Computed properties of Al8P3As2Sb3 (P3m1)

Al8P3As2Sb3 was derived from Ga8P3As2Sb3 (P3m1; itself made from GaSb by substitution) by replacing Ga by Al.

Method
We optimised the atoms and lattice with plane-wave PBE in VASP, keeping the symmetry. We then ran r2SCAN (VASP) on the result. For comparison we relaxed it with the machine-learned potential PET-MAD-S 1.6.

Computing times, on virtual CPUs of a shared server
Method | k-points | One run
PBE (VASP) | 7×7×1 | 2.2 min on 1 CPU
r2SCAN (VASP) | 7×7×1 | 20 min on 1 CPU
PET-MAD-S 1.6 | n/a | under 1 s on 1 CPU
One run is the wall time to compute the 16-atom cell from scratch, at fixed geometry with those k-points, plus any analysis of its bands, orbitals and charges, which differs between methods.

The formation energy's elemental references include orthorhombic P.

Structure
The crystal is trigonal (P3m1). Its primitive cell in extended XYZ format, in Å:
16
Lattice="4.1115 0 0 -2.0558 3.5607 0 0 0 27.1349" pbc="T T T"
P 2.056 1.187 2.449
P 0 0 12.598
P 0 0 26.473
Al 0 0 3.152
Al 2.056 1.187 0.049
Al 0 0 10.205
Al 2.056 1.187 6.447
Al 0 0 17.039
Al 2.056 1.187 13.288
Al 0 0 24.074
Al 2.056 1.187 20.779
As 0 0 5.648
As 2.056 1.187 23.265
Sb 2.056 1.187 9.132
Sb 0 0 19.715
Sb 2.056 1.187 15.978

Properties
Property | PBE | PET-MAD-S 1.6 | r2SCAN
Band gap (eV) | 0.09 | n/a | 0.46
Formation energy (eV/atom) | −0.347 | −0.454 | n/a
Volume per atom (Å³) | 24.83 | 24.32 | n/a
Bulk modulus (GPa) | n/a | 65 | n/a

The PBE gap is so narrow that the bands may be crossed or inverted.

Stability
At 0 K, PET-MAD-S 1.6 finds no imaginary vibration in a supercell of 64 atoms.